Relaxed structures: PtSSe

In PtSSe, a fraction x of the Se atoms was replaced by Te. Every composition used one cell of 9 atoms with 3 of these sites, and the atoms and the lattice relaxed.

PtSSe (Cm), relaxed in r2SCAN+D3(BJ) (our DFT code):
{"group": "Cm", "cell": {"a": 12.274, "b": 3.631, "c": 8.231, "beta": 99.52}, "sites": [["Pt", "2a", 0.0035, 0, 0.9964], ["Pt", "2a", 0.171, 0.5, 0.3296], ["Pt", "2a", 0.3282, 0, 0.6714], ["S", "2a", 0.0419, 0, 0.2888], ["S", "2a", 0.3008, 0, 0.3765], ["S", "2a", 0.4591, 0.5, 0.7021], ["Se", "2a", 0.1456, 0.5, 0.0188], ["Se", "2a", 0.1873, 0.5, 0.6363], ["Se", "2a", 0.3626, 0, 0.9802]]}

PtSSe (Cm), relaxed in rVV10 (our DFT code):
{"group": "Cm", "cell": {"a": 12.224, "b": 3.716, "c": 8.316, "beta": 97.81}, "sites": [["Pt", "2a", 0.0033, 0, 0.9968], ["Pt", "2a", 0.1707, 0.5, 0.3298], ["Pt", "2a", 0.3288, 0, 0.6707], ["S", "2a", 0.0394, 0, 0.2904], ["S", "2a", 0.3026, 0, 0.3739], ["S", "2a", 0.4623, 0.5, 0.7011], ["Se", "2a", 0.1482, 0.5, 0.0169], ["Se", "2a", 0.1853, 0.5, 0.6389], ["Se", "2a", 0.3593, 0, 0.9816]]}

PtSSe (Cm), relaxed in BEEF-vdW (VASP):
{"group": "Cm", "cell": {"a": 13.337, "b": 3.669, "c": 8.658, "beta": 104.35}, "sites": [["Pt", "2a", 0.0032, 0, 0.9967], ["Pt", "2a", 0.1704, 0.5, 0.33], ["Pt", "2a", 0.329, 0, 0.6708], ["S", "2a", 0.048, 0, 0.2827], ["S", "2a", 0.2937, 0, 0.3824], ["S", "2a", 0.4531, 0.5, 0.7084], ["Se", "2a", 0.1387, 0.5, 0.0254], ["Se", "2a", 0.1948, 0.5, 0.6304], ["Se", "2a", 0.3691, 0, 0.9732]]}

PtSSe (Cm), relaxed in HSE06+D3(BJ) (our DFT code):
{"group": "Cm", "cell": {"a": 11.554, "b": 3.616, "c": 7.952, "beta": 95.46}, "sites": [["Pt", "2a", 0.0033, 0, 0.9968], ["Pt", "2a", 0.1704, 0.5, 0.3299], ["Pt", "2a", 0.3292, 0, 0.6704], ["S", "2a", 0.0364, 0, 0.2942], ["S", "2a", 0.3048, 0, 0.3702], ["S", "2a", 0.4652, 0.5, 0.6977], ["Se", "2a", 0.1504, 0.5, 0.0151], ["Se", "2a", 0.1833, 0.5, 0.6421], ["Se", "2a", 0.3569, 0, 0.9836]]}

PtSSe (Cm), relaxed in LDA (SIESTA):
{"group": "Cm", "cell": {"a": 11.666, "b": 3.635, "c": 8.026, "beta": 95.89}, "sites": [["Pt", "2a", 0.0034, 0, 0.9965], ["Pt", "2a", 0.1706, 0.5, 0.3295], ["Pt", "2a", 0.3302, 0, 0.6698], ["S", "2a", 0.0366, 0, 0.2929], ["S", "2a", 0.305, 0, 0.3706], ["S", "2a", 0.4654, 0.5, 0.6986], ["Se", "2a", 0.1524, 0.5, 0.0132], ["Se", "2a", 0.181, 0.5, 0.6433], ["Se", "2a", 0.3553, 0, 0.9856]]}

Pt3S3TeSe2 (Cm), relaxed in r2SCAN+D3(BJ) (our DFT code):
{"group": "Cm", "cell": {"a": 12.283, "b": 3.684, "c": 8.423, "beta": 100.01}, "sites": [["Pt", "2a", 0.0085, 0, 0.9922], ["Pt", "2a", 0.1694, 0.5, 0.3276], ["Pt", "2a", 0.3279, 0, 0.6764], ["S", "2a", 0.0423, 0, 0.2766], ["S", "2a", 0.2972, 0, 0.3862], ["S", "2a", 0.4607, 0.5, 0.7027], ["Se", "2a", 0.1504, 0.5, 0.0178], ["Se", "2a", 0.3693, 0, 0.9782], ["Te", "2a", 0.1743, 0.5, 0.6423]]}

Pt3S3TeSe2 (Cm), relaxed in rVV10 (our DFT code):
{"group": "Cm", "cell": {"a": 12.298, "b": 3.769, "c": 8.554, "beta": 98.95}, "sites": [["Pt", "2a", 0.0079, 0, 0.993], ["Pt", "2a", 0.1693, 0.5, 0.3276], ["Pt", "2a", 0.3287, 0, 0.6752], ["S", "2a", 0.0405, 0, 0.2777], ["S", "2a", 0.299, 0, 0.3841], ["S", "2a", 0.4635, 0.5, 0.7034], ["Se", "2a", 0.1524, 0.5, 0.0177], ["Se", "2a", 0.3659, 0, 0.9782], ["Te", "2a", 0.1729, 0.5, 0.6432]]}

Pt3S3TeSe2 (Cm), relaxed in BEEF-vdW (VASP):
{"group": "Cm", "cell": {"a": 13.126, "b": 3.719, "c": 8.808, "beta": 103.82}, "sites": [["Pt", "2a", 0.0077, 0, 0.9929], ["Pt", "2a", 0.1691, 0.5, 0.3279], ["Pt", "2a", 0.3286, 0, 0.6757], ["S", "2a", 0.0469, 0, 0.2717], ["S", "2a", 0.2925, 0, 0.3913], ["S", "2a", 0.4566, 0.5, 0.709], ["Se", "2a", 0.1449, 0.5, 0.0236], ["Se", "2a", 0.3736, 0, 0.9722], ["Te", "2a", 0.1801, 0.5, 0.6358]]}

Pt3S3TeSe2 (Cm), relaxed in HSE06+D3(BJ) (our DFT code):
{"group": "Cm", "cell": {"a": 11.619, "b": 3.667, "c": 8.139, "beta": 96.24}, "sites": [["Pt", "2a", 0.0084, 0, 0.9925], ["Pt", "2a", 0.1677, 0.5, 0.328], ["Pt", "2a", 0.33, 0, 0.6745], ["S", "2a", 0.0365, 0, 0.2826], ["S", "2a", 0.2997, 0, 0.3796], ["S", "2a", 0.4673, 0.5, 0.6977], ["Se", "2a", 0.1547, 0.5, 0.0157], ["Se", "2a", 0.3641, 0, 0.9807], ["Te", "2a", 0.1716, 0.5, 0.6488]]}

Pt3S3TeSe2 (Cm), relaxed in LDA (SIESTA):
{"group": "Cm", "cell": {"a": 11.751, "b": 3.683, "c": 8.27, "beta": 97.37}, "sites": [["Pt", "2a", 0.0087, 0, 0.9923], ["Pt", "2a", 0.1694, 0.5, 0.3274], ["Pt", "2a", 0.3298, 0, 0.6737], ["S", "2a", 0.0386, 0, 0.2793], ["S", "2a", 0.3012, 0, 0.3817], ["S", "2a", 0.4656, 0.5, 0.7013], ["Se", "2a", 0.1572, 0.5, 0.0151], ["Se", "2a", 0.362, 0, 0.9815], ["Te", "2a", 0.1675, 0.5, 0.6477]]}

Pt3S3Te2Se (Cm), relaxed in rVV10 (our DFT code):
{"group": "Cm", "cell": {"a": 12.562, "b": 3.815, "c": 8.59, "beta": 98.8}, "sites": [["Pt", "2a", 0.0081, 0, 0.996], ["Pt", "2a", 0.175, 0.5, 0.3235], ["Pt", "2a", 0.3255, 0, 0.6742], ["S", "2a", 0.0501, 0, 0.2788], ["S", "2a", 0.301, 0, 0.38], ["S", "2a", 0.4573, 0.5, 0.7088], ["Se", "2a", 0.1512, 0.5, 0.0101], ["Te", "2a", 0.1743, 0.5, 0.6365], ["Te", "2a", 0.3575, 0, 0.9921]]}

Pt3S3Te2Se (Cm), relaxed in HSE06+D3(BJ) (our DFT code):
{"group": "Cm", "cell": {"a": 11.858, "b": 3.71, "c": 8.195, "beta": 96.24}, "sites": [["Pt", "2a", 0.0085, 0, 0.9961], ["Pt", "2a", 0.1739, 0.5, 0.3233], ["Pt", "2a", 0.3271, 0, 0.6731], ["S", "2a", 0.0461, 0, 0.2837], ["S", "2a", 0.3025, 0, 0.3749], ["S", "2a", 0.461, 0.5, 0.7051], ["Se", "2a", 0.1533, 0.5, 0.0088], ["Te", "2a", 0.173, 0.5, 0.6413], ["Te", "2a", 0.3546, 0, 0.9938]]}

PtSTe (Cm), relaxed in r2SCAN+D3(BJ) (our DFT code):
{"group": "Cm", "cell": {"a": 12.842, "b": 3.774, "c": 8.709, "beta": 102.33}, "sites": [["Pt", "2a", 0.0073, 0, 0.9927], ["Pt", "2a", 0.1788, 0.5, 0.3254], ["Pt", "2a", 0.3198, 0, 0.6778], ["S", "2a", 0.0579, 0, 0.2707], ["S", "2a", 0.2993, 0, 0.3942], ["S", "2a", 0.4463, 0.5, 0.7128], ["Te", "2a", 0.1566, 0.5, 0.0068], ["Te", "2a", 0.1731, 0.5, 0.6293], ["Te", "2a", 0.361, 0, 0.9903]]}

PtSTe (Cm), relaxed in rVV10 (our DFT code):
{"group": "Cm", "cell": {"a": 13.06, "b": 3.85, "c": 8.872, "beta": 102.15}, "sites": [["Pt", "2a", 0.0072, 0, 0.993], ["Pt", "2a", 0.1782, 0.5, 0.3256], ["Pt", "2a", 0.3205, 0, 0.677], ["S", "2a", 0.0568, 0, 0.2709], ["S", "2a", 0.2992, 0, 0.393], ["S", "2a", 0.4479, 0.5, 0.713], ["Te", "2a", 0.157, 0.5, 0.0076], ["Te", "2a", 0.1728, 0.5, 0.6298], ["Te", "2a", 0.3604, 0, 0.9902]]}

PtSTe (Cm), relaxed in HSE06+D3(BJ) (our DFT code):
{"group": "Cm", "cell": {"a": 12.344, "b": 3.743, "c": 8.458, "beta": 99.86}, "sites": [["Pt", "2a", 0.0072, 0, 0.9929], ["Pt", "2a", 0.1781, 0.5, 0.3251], ["Pt", "2a", 0.3213, 0, 0.6768], ["S", "2a", 0.0543, 0, 0.2753], ["S", "2a", 0.3012, 0, 0.3881], ["S", "2a", 0.4502, 0.5, 0.7094], ["Te", "2a", 0.1583, 0.5, 0.0051], ["Te", "2a", 0.171, 0.5, 0.6344], ["Te", "2a", 0.3584, 0, 0.9928]]}

PtSTe (Cm), relaxed in LDA (SIESTA):
{"group": "Cm", "cell": {"a": 12.679, "b": 3.741, "c": 8.621, "beta": 101.87}, "sites": [["Pt", "2a", 0.0086, 0, 0.9905], ["Pt", "2a", 0.1793, 0.5, 0.3248], ["Pt", "2a", 0.3202, 0, 0.6779], ["S", "2a", 0.0576, 0, 0.2694], ["S", "2a", 0.2999, 0, 0.3943], ["S", "2a", 0.447, 0.5, 0.7111], ["Te", "2a", 0.1618, 0.5, 0.0048], ["Te", "2a", 0.1672, 0.5, 0.6323], ["Te", "2a", 0.3586, 0, 0.9951]]}
